Relaxed structures: PbSnSe2

One point defect at a time was put into PbSnSe2: Pb-on-Sn antisite (site 1 of 2); Pb vacancy (site 1 of 2). The perfect cell has 24 atoms. Its lattice was held, and the atoms relaxed.

PbSnSe2 (P-1), relaxed in r2SCAN (our DFT code):
{"group": "P-1", "cell": {"a": 4.306, "b": 7.493, "c": 11.387, "alpha": 109.0, "beta": 100.81, "gamma": 90.09}, "sites": [["Pb", "1d", 0.5, 0, 0], ["Pb", "2i", 0.3331, 0.4976, 0.6653], ["Se", "2i", 0.0838, 0.2539, 0.1675], ["Se", "2i", 0.252, 0.7658, 0.5038], ["Se", "2i", 0.4173, 0.254, 0.8344], ["Sn", "1c", 0, 0.5, 0], ["Sn", "2i", 0.1669, 0.9961, 0.3323]]}

PbSnSe2 (P-1), relaxed in LDA (CP2K):
{"group": "P-1", "cell": {"a": 4.205, "b": 7.296, "c": 11.114, "alpha": 109.08, "beta": 100.88, "gamma": 90.01}, "sites": [["Pb", "1d", 0.5, 0, 0], ["Pb", "2i", 0.3323, 0.4973, 0.663], ["Se", "2i", 0.0838, 0.2533, 0.1677], ["Se", "2i", 0.2516, 0.7634, 0.5037], ["Se", "2i", 0.4171, 0.2535, 0.8345], ["Sn", "1c", 0, 0.5, 0], ["Sn", "2i", 0.1659, 0.9971, 0.3299]]}

A neutral Pb-on-Sn antisite (site 1 of 2) in PbSnSe2 (P-1), 24-atom cell, relaxed in PBEsol (our DFT code):
24
Lattice="-0.0005 -8.5183 -0.001 -2.4656 4.2598 6.9621 -8.5918 2.1282 -6.9477" pbc="T T T"
Sn -5.772 -6.394 -4.633
Pb -5.788 -2.134 -4.642
Se -7.833 -4.297 -4.014
Se -7.834 0.034 -4.019
Se -4.832 -6.388 -1.82
Se -4.812 -2.13 -1.78
Pb -6.908 -4.254 -1.145
Pb -6.913 0.001 -1.146
Se -8.98 -2.134 -0.587
Se -8.995 2.133 -0.64
Pb -11.047 -0.002 0.015
Se -2.054 -4.272 0.604
Se -2.064 0.013 0.584
Pb -4.108 -2.133 1.168
Pb -4.146 2.129 1.157
Se -6.195 -0.035 1.829
Se -6.198 4.292 1.827
Sn -1.24 -4.261 3.485
Sn -1.272 0.001 3.467
Se -3.272 2.143 4.045
Se -3.263 -2.143 4.06
Sn -5.287 4.266 4.647
Sn -5.288 0 4.65
Pb -2.467 2.134 6.958

A neutral Pb-on-Sn antisite (site 1 of 2) in PbSnSe2 (P-1), 24-atom cell, relaxed in r2SCAN (our DFT code) (doubtful: the cells may differ in a second way, such as a distortion that only some of them made, so their differences needn't come from the stated change):
24
Lattice="0.0025 -8.6118 0.0078 -2.511 4.3002 7.0564 -8.6998 2.1618 -7.0322" pbc="T T T"
Sn -5.934 -6.456 -4.714
Pb -5.891 -2.144 -4.709
Se -7.849 -4.366 -4.057
Se -7.835 0.066 -4.063
Se -4.84 -6.448 -1.774
Se -4.833 -2.166 -1.765
Pb -7.085 -4.302 -1.193
Pb -7.095 0.01 -1.203
Se -9.064 2.15 -0.554
Se -9.048 -2.149 -0.471
Pb -0.042 -6.458 -0.027
Pb -0.049 -2.149 -0.036
Se -2.01 -4.308 0.718
Se -2.022 -0.001 0.685
Pb -4.199 -2.152 1.173
Pb -4.226 2.153 1.158
Se -6.192 -0.009 1.896
Se -6.202 4.31 1.887
Sn -1.374 -4.312 3.481
Sn -1.351 0.008 3.467
Se -3.253 -2.19 4.117
Se -3.238 2.177 4.108
Sn -5.496 -0.008 4.636
Sn -5.462 4.32 4.631

A neutral Pb-on-Sn antisite (site 1 of 2) in PbSnSe2 (P-1), 24-atom cell, relaxed in LDA (CP2K):
24
Lattice="0.001 -8.4102 0.0015 -2.4374 4.2042 6.8766 -8.4866 2.1047 -6.8626" pbc="T T T"
Sn -5.694 -6.31 -4.578
Pb -5.703 -2.104 -4.586
Se -7.719 -4.231 -3.97
Se -7.721 0.027 -3.975
Se -4.787 -6.306 -1.775
Se -4.775 -2.102 -1.746
Pb -6.839 -4.199 -1.13
Pb -6.844 0.003 -1.131
Se -8.874 -2.105 -0.571
Se -8.887 2.107 -0.615
Pb -0.003 -2.101 -0.003
Pb -10.917 0.002 0.015
Se -2.025 -4.216 0.596
Se -2.033 0.01 0.578
Pb -4.09 2.102 1.142
Pb -4.058 -2.105 1.15
Se -6.106 -0.028 1.792
Se -6.109 4.232 1.788
Sn -1.223 -4.207 3.442
Sn -1.251 0 3.426
Se -3.224 -2.113 4.012
Se -3.232 2.111 4
Sn -5.236 0.001 4.595
Sn -5.237 4.211 4.59

A neutral Pb vacancy (site 1 of 2) in PbSnSe2 (P-1), 24-atom cell, relaxed in PBEsol (our DFT code):
23
Lattice="-0.0005 -8.5183 -0.001 -2.4656 4.2598 6.9621 -8.5918 2.1282 -6.9477" pbc="T T T"
Sn -5.784 -6.396 -4.65
Sn -5.77 -2.129 -4.635
Se -7.833 -4.261 -3.997
Se -7.838 0.032 -4.025
Sn -9.759 -2.211 -3.415
Sn -9.831 2.161 -3.445
Se -4.742 -6.459 -1.856
Se -4.793 -2.03 -1.878
Pb -6.949 -0.009 -1.148
Se -8.949 -2.154 -0.581
Se -9.018 2.147 -0.597
Pb -10.947 -0.018 0.043
Pb -11.02 4.255 -0.01
Se -2.104 -4.251 0.599
Se -2.116 0.002 0.684
Pb -4.135 -2.145 1.128
Pb -4.15 2.139 1.109
Se -6.299 0.019 1.838
Se -6.286 4.274 1.926
Se -3.242 -2.065 4.008
Se -3.2 2.109 4.025
Sn -5.386 4.26 4.584
Sn -5.281 -0.058 4.667

A neutral Pb vacancy (site 1 of 2) in PbSnSe2 (P-1), 24-atom cell, relaxed in r2SCAN (our DFT code) (doubtful: the cells may differ in a second way, such as a distortion that only some of them made, so their differences needn't come from the stated change):
23
Lattice="0.0025 -8.6118 0.0078 -2.511 4.3002 7.0564 -8.6998 2.1618 -7.0322" pbc="T T T"
Sn -5.848 -6.521 -4.618
Sn -5.734 -2.162 -4.614
Se -7.961 0.161 -4.076
Se -7.992 -4.332 -4.04
Sn -9.938 2.192 -3.464
Sn -9.851 -2.33 -3.365
Sn -3.034 -0.012 -2.437
Se -4.789 -6.513 -1.885
Se -4.911 -2.018 -1.922
Pb -7.09 -0.018 -1.132
Se -9.207 2.169 -0.716
Se -9.109 -2.156 -0.619
Pb -11.094 -0.014 0.045
Pb -11.16 4.276 0.022
Se -2.167 -4.27 0.524
Se -2.134 -0.003 0.776
Pb -4.122 -2.161 1.183
Pb -4.166 2.128 1.166
Se -6.399 0.1 1.823
Se -6.406 4.309 1.955
Se -3.276 -1.989 4.042
Se -3.156 2.108 4.055
Sn -5.352 -0.117 4.762

A neutral Pb vacancy (site 1 of 2) in PbSnSe2 (P-1), 24-atom cell, relaxed in LDA (CP2K):
23
Lattice="0.001 -8.4102 0.0015 -2.4374 4.2042 6.8766 -8.4866 2.1047 -6.8626" pbc="T T T"
Sn -5.69 -6.322 -4.589
Sn -5.68 -2.103 -4.576
Se -7.732 -4.201 -3.957
Se -7.746 0.034 -3.979
Sn -9.644 -2.174 -3.383
Sn -2.904 0.004 -2.34
Se -4.714 -6.368 -1.809
Se -4.763 -2.004 -1.832
Pb -6.862 -0.012 -1.133
Se -8.847 -2.119 -0.567
Se -8.915 2.124 -0.584
Pb -10.795 -0.017 0.049
Pb -10.884 4.199 -0.012
Se -2.077 -4.194 0.59
Se -2.092 0.002 0.645
Pb -4.057 -2.118 1.126
Pb -4.076 2.101 1.101
Se -6.207 0.02 1.797
Se -6.189 4.22 1.884
Sn -1.224 0.029 3.457
Se -3.226 -2.051 3.963
Se -3.191 2.097 3.988
Sn -5.218 -0.057 4.613
